Relaxed structures: Cd5ZnS6

In Cd5ZnS6, every S atom was replaced by Se or Te. Each began in the structure of Cd5ZnS6, and the atoms and the lattice relaxed within its symmetry.

Cd5ZnS6 (P3m1), relaxed in r2SCAN (our DFT code):
{"group": "P3m1", "cell": {"a": 4.091, "c": 20.187}, "sites": [["Cd", "1a", 0, 0, 0.0006], ["Cd", "1b", "1/3", "2/3", 0.1711], ["Cd", "1b", "1/3", "2/3", 0.6595], ["Cd", "1c", "2/3", "1/3", 0.3418], ["Cd", "1c", "2/3", "1/3", 0.8301], ["S", "1a", 0, 0, 0.1262], ["S", "1a", 0, 0, 0.6153], ["S", "1b", "1/3", "2/3", 0.2967], ["S", "1b", "1/3", "2/3", 0.7851], ["S", "1c", "2/3", "1/3", 0.4679], ["S", "1c", "2/3", "1/3", 0.9557], ["Zn", "1a", 0, 0, 0.5]]}

Cd5ZnS6 (P3m1), relaxed in BEEF-vdW (VASP):
{"group": "P3m1", "cell": {"a": 4.158, "c": 20.491}, "sites": [["Cd", "1a", 0, 0, 0.0005], ["Cd", "1b", "1/3", "2/3", 0.171], ["Cd", "1b", "1/3", "2/3", 0.6596], ["Cd", "1c", "2/3", "1/3", 0.3417], ["Cd", "1c", "2/3", "1/3", 0.83], ["S", "1a", 0, 0, 0.1262], ["S", "1a", 0, 0, 0.6155], ["S", "1b", "1/3", "2/3", 0.2967], ["S", "1b", "1/3", "2/3", 0.7852], ["S", "1c", "2/3", "1/3", 0.4678], ["S", "1c", "2/3", "1/3", 0.9557], ["Zn", "1a", 0, 0, 0.5003]]}

Cd5ZnSe6 (P3m1), relaxed in r2SCAN (our DFT code):
{"group": "P3m1", "cell": {"a": 4.276, "c": 21.067}, "sites": [["Cd", "1a", 0, 0, 0.0005], ["Cd", "1b", "1/3", "2/3", 0.1708], ["Cd", "1b", "1/3", "2/3", 0.6601], ["Cd", "1c", "2/3", "1/3", 0.3412], ["Cd", "1c", "2/3", "1/3", 0.8303], ["Se", "1a", 0, 0, 0.1262], ["Se", "1a", 0, 0, 0.616], ["Se", "1b", "1/3", "2/3", 0.2964], ["Se", "1b", "1/3", "2/3", 0.7857], ["Se", "1c", "2/3", "1/3", 0.4672], ["Se", "1c", "2/3", "1/3", 0.9559], ["Zn", "1a", 0, 0, 0.4997]]}

Cd5ZnSe6 (P3m1), relaxed in PBEsol (our DFT code):
{"group": "P3m1", "cell": {"a": 4.243, "c": 20.886}, "sites": [["Cd", "1a", 0, 0, 0.0005], ["Cd", "1b", "1/3", "2/3", 0.1707], ["Cd", "1b", "1/3", "2/3", 0.6602], ["Cd", "1c", "2/3", "1/3", 0.3411], ["Cd", "1c", "2/3", "1/3", 0.8304], ["Se", "1a", 0, 0, 0.1262], ["Se", "1a", 0, 0, 0.6161], ["Se", "1b", "1/3", "2/3", 0.2963], ["Se", "1b", "1/3", "2/3", 0.7859], ["Se", "1c", "2/3", "1/3", 0.4672], ["Se", "1c", "2/3", "1/3", 0.956], ["Zn", "1a", 0, 0, 0.4994]]}

Cd5ZnSe6 (P3m1), relaxed in BEEF-vdW (VASP):
{"group": "P3m1", "cell": {"a": 4.361, "c": 21.461}, "sites": [["Cd", "1a", 0, 0, 0.0004], ["Cd", "1b", "1/3", "2/3", 0.1705], ["Cd", "1b", "1/3", "2/3", 0.6602], ["Cd", "1c", "2/3", "1/3", 0.3409], ["Cd", "1c", "2/3", "1/3", 0.8303], ["Se", "1a", 0, 0, 0.1262], ["Se", "1a", 0, 0, 0.6163], ["Se", "1b", "1/3", "2/3", 0.2963], ["Se", "1b", "1/3", "2/3", 0.7859], ["Se", "1c", "2/3", "1/3", 0.467], ["Se", "1c", "2/3", "1/3", 0.9561], ["Zn", "1a", 0, 0, 0.4999]]}

Cd5ZnTe6 (P3m1), relaxed in r2SCAN (our DFT code):
{"group": "P3m1", "cell": {"a": 4.582, "c": 22.522}, "sites": [["Cd", "1a", 0, 0, 0.0004], ["Cd", "1b", "1/3", "2/3", 0.1701], ["Cd", "1b", "1/3", "2/3", 0.661], ["Cd", "1c", "2/3", "1/3", 0.34], ["Cd", "1c", "2/3", "1/3", 0.8307], ["Te", "1a", 0, 0, 0.1261], ["Te", "1a", 0, 0, 0.6173], ["Te", "1b", "1/3", "2/3", 0.2958], ["Te", "1b", "1/3", "2/3", 0.7867], ["Te", "1c", "2/3", "1/3", 0.466], ["Te", "1c", "2/3", "1/3", 0.9564], ["Zn", "1a", 0, 0, 0.4996]]}

Cd5ZnTe6 (P3m1), relaxed in PBEsol (our DFT code):
{"group": "P3m1", "cell": {"a": 4.538, "c": 22.283}, "sites": [["Cd", "1a", 0, 0, 0.0004], ["Cd", "1b", "1/3", "2/3", 0.1701], ["Cd", "1b", "1/3", "2/3", 0.6611], ["Cd", "1c", "2/3", "1/3", 0.3399], ["Cd", "1c", "2/3", "1/3", 0.8307], ["Te", "1a", 0, 0, 0.1261], ["Te", "1a", 0, 0, 0.6174], ["Te", "1b", "1/3", "2/3", 0.2958], ["Te", "1b", "1/3", "2/3", 0.7868], ["Te", "1c", "2/3", "1/3", 0.466], ["Te", "1c", "2/3", "1/3", 0.9565], ["Zn", "1a", 0, 0, 0.4992]]}

Cd5ZnTe6 (P3m1), relaxed in BEEF-vdW (VASP):
{"group": "P3m1", "cell": {"a": 4.67, "c": 22.926}, "sites": [["Cd", "1a", 0, 0, 0.0003], ["Cd", "1b", "1/3", "2/3", 0.17], ["Cd", "1b", "1/3", "2/3", 0.6611], ["Cd", "1c", "2/3", "1/3", 0.3398], ["Cd", "1c", "2/3", "1/3", 0.8306], ["Te", "1a", 0, 0, 0.1261], ["Te", "1a", 0, 0, 0.6175], ["Te", "1b", "1/3", "2/3", 0.2958], ["Te", "1b", "1/3", "2/3", 0.7868], ["Te", "1c", "2/3", "1/3", 0.4659], ["Te", "1c", "2/3", "1/3", 0.9564], ["Zn", "1a", 0, 0, 0.4997]]}

Cd5ZnSe6 (P3m1), held on the lattice of Cd5ZnS6, relaxed in r2SCAN (our DFT code):
{"group": "P3m1", "cell": {"a": 4.091, "c": 20.188}, "sites": [["Cd", "1a", 0, 0, 0.001], ["Cd", "1b", "1/3", "2/3", 0.1717], ["Cd", "1b", "1/3", "2/3", 0.6596], ["Cd", "1c", "2/3", "1/3", 0.3428], ["Cd", "1c", "2/3", "1/3", 0.8303], ["Se", "1a", 0, 0, 0.1263], ["Se", "1a", 0, 0, 0.6146], ["Se", "1b", "1/3", "2/3", 0.297], ["Se", "1b", "1/3", "2/3", 0.7849], ["Se", "1c", "2/3", "1/3", 0.4687], ["Se", "1c", "2/3", "1/3", 0.9556], ["Zn", "1a", 0, 0, 0.4975]]}

Cd5ZnSe6 (P3m1), held on the lattice of Cd5ZnS6, relaxed in PBEsol (our DFT code):
{"group": "P3m1", "cell": {"a": 4.057, "c": 19.999}, "sites": [["Cd", "1a", 0, 0, 0.001], ["Cd", "1b", "1/3", "2/3", 0.1718], ["Cd", "1b", "1/3", "2/3", 0.6596], ["Cd", "1c", "2/3", "1/3", 0.3429], ["Cd", "1c", "2/3", "1/3", 0.8303], ["Se", "1a", 0, 0, 0.1264], ["Se", "1a", 0, 0, 0.6145], ["Se", "1b", "1/3", "2/3", 0.2971], ["Se", "1b", "1/3", "2/3", 0.7849], ["Se", "1c", "2/3", "1/3", 0.4689], ["Se", "1c", "2/3", "1/3", 0.9556], ["Zn", "1a", 0, 0, 0.4969]]}

Cd5ZnSe6 (P3m1), held on the lattice of Cd5ZnS6, relaxed in BEEF-vdW (VASP):
{"group": "P3m1", "cell": {"a": 4.159, "c": 20.491}, "sites": [["Cd", "1a", 0, 0, 0.0009], ["Cd", "1b", "1/3", "2/3", 0.1715], ["Cd", "1b", "1/3", "2/3", 0.6597], ["Cd", "1c", "2/3", "1/3", 0.3425], ["Cd", "1c", "2/3", "1/3", 0.8303], ["Se", "1a", 0, 0, 0.1264], ["Se", "1a", 0, 0, 0.6147], ["Se", "1b", "1/3", "2/3", 0.297], ["Se", "1b", "1/3", "2/3", 0.7851], ["Se", "1c", "2/3", "1/3", 0.4686], ["Se", "1c", "2/3", "1/3", 0.9557], ["Zn", "1a", 0, 0, 0.4975]]}
